Relaxed structures: NbMoTe4

A uniaxial stress strained NbMoTe4 along [11-20]. Positive strain is tensile. The atoms and the rest of the lattice relaxed, so that the only stress is the imposed one.

NbMoTe4 (P-6m2), -1.5% uniaxial strain along [11-20], relaxed in rVV10:
{"group": "Amm2", "cell": {"a": 13.928, "b": 3.635, "c": 6.415}, "sites": [["Mo", "2a", 0, 0, 0.0048], ["Nb", "2b", 0.5, 0, 0.9951], ["Te", "4c", 0.1287, 0, 0.3367], ["Te", "4c", 0.3657, 0, 0.6634]]}

NbMoTe4 (P-6m2), -3% uniaxial strain along [11-20], relaxed in rVV10:
{"group": "Amm2", "cell": {"a": 14.07, "b": 3.58, "c": 6.434}, "sites": [["Mo", "2a", 0, 0, 0.0095], ["Nb", "2b", 0.5, 0, 0.9902], ["Te", "4c", 0.128, 0, 0.34], ["Te", "4c", 0.3662, 0, 0.6602]]}

NbMoTe4 (P-6m2), -4.5% uniaxial strain along [11-20], relaxed in rVV10:
{"group": "Amm2", "cell": {"a": 14.211, "b": 3.524, "c": 6.458}, "sites": [["Mo", "2a", 0, 0, 0.0144], ["Nb", "2b", 0.5, 0, 0.9849], ["Te", "4c", 0.1274, 0, 0.3435], ["Te", "4c", 0.3666, 0, 0.6568]]}

NbMoTe4 (P-6m2), -4.5% uniaxial strain along [11-20], other dimensions held, relaxed in rVV10:
{"group": "Amm2", "cell": {"a": 13.816, "b": 3.524, "c": 6.392}, "sites": [["Mo", "2a", 0, 0, 0.0117], ["Nb", "2b", 0.5, 0, 0.9878], ["Te", "4c", 0.1308, 0, 0.3414], ["Te", "4c", 0.3633, 0, 0.6588]]}
